Relaxed structures: LiNi2Sn

In LiNi2Sn, every Li atom was replaced by Ag or Lu. Each began in the structure of LiNi2Sn, and the atoms and the lattice relaxed within its symmetry.

LiNi2Sn (Fm-3m), relaxed in PBEsol (VASP):
{"group": "Fm-3m", "cell": {"a": 5.919}, "sites": [["Li", "4b", 0, 0, 0.5], ["Ni", "8c", 0.25, 0.25, 0.25], ["Sn", "4a", 0, 0, 0]]}

LiNi2Sn (Fm-3m), relaxed in LDA (GPAW):
{"group": "Fm-3m", "cell": {"a": 5.845}, "sites": [["Li", "4b", 0, 0, 0.5], ["Ni", "8c", 0.25, 0.25, 0.25], ["Sn", "4a", 0, 0, 0]]}

LiNi2Sn (Fm-3m), relaxed in vdW-DF-cx (SIESTA):
{"group": "Fm-3m", "cell": {"a": 5.988}, "sites": [["Li", "4b", 0, 0, 0.5], ["Ni", "8c", 0.25, 0.25, 0.25], ["Sn", "4a", 0, 0, 0]]}

AgNi2Sn (Fm-3m), relaxed in PBEsol (VASP):
{"group": "Fm-3m", "cell": {"a": 6.088}, "sites": [["Ag", "4b", 0, 0, 0.5], ["Ni", "8c", 0.25, 0.25, 0.25], ["Sn", "4a", 0, 0, 0]]}

AgNi2Sn (Fm-3m), relaxed in LDA (GPAW):
{"group": "Fm-3m", "cell": {"a": 6.016}, "sites": [["Ag", "4b", 0, 0, 0.5], ["Ni", "8c", 0.25, 0.25, 0.25], ["Sn", "4a", 0, 0, 0]]}

AgNi2Sn (Fm-3m), relaxed in vdW-DF-cx (SIESTA):
{"group": "Fm-3m", "cell": {"a": 6.148}, "sites": [["Ag", "4b", 0, 0, 0.5], ["Ni", "8c", 0.25, 0.25, 0.25], ["Sn", "4a", 0, 0, 0]]}

LuNi2Sn (Fm-3m), relaxed in vdW-DF-cx (SIESTA):
{"group": "Fm-3m", "cell": {"a": 6.339}, "sites": [["Lu", "4b", 0, 0, 0.5], ["Ni", "8c", 0.25, 0.25, 0.25], ["Sn", "4a", 0, 0, 0]]}

LuNi2Sn (Fm-3m), held on the lattice of LiNi2Sn, spin-polarized, relaxed in PBEsol (VASP):
{"group": "Fm-3m", "cell": {"a": 5.919}, "sites": [["Lu", "4b", 0, 0, 0.5], ["Ni", "8c", 0.25, 0.25, 0.25], ["Sn", "4a", 0, 0, 0]]}

LuNi2Sn (Fm-3m), held on the lattice of LiNi2Sn, spin-polarized, relaxed in LDA (GPAW):
{"group": "Fm-3m", "cell": {"a": 5.845}, "sites": [["Lu", "4b", 0, 0, 0.5], ["Ni", "8c", 0.25, 0.25, 0.25], ["Sn", "4a", 0, 0, 0]]}

LuNi2Sn (Fm-3m), held on the lattice of LiNi2Sn, spin-polarized, relaxed in vdW-DF-cx (SIESTA):
{"group": "Fm-3m", "cell": {"a": 5.989}, "sites": [["Lu", "4b", 0, 0, 0.5], ["Ni", "8c", 0.25, 0.25, 0.25], ["Sn", "4a", 0, 0, 0]]}
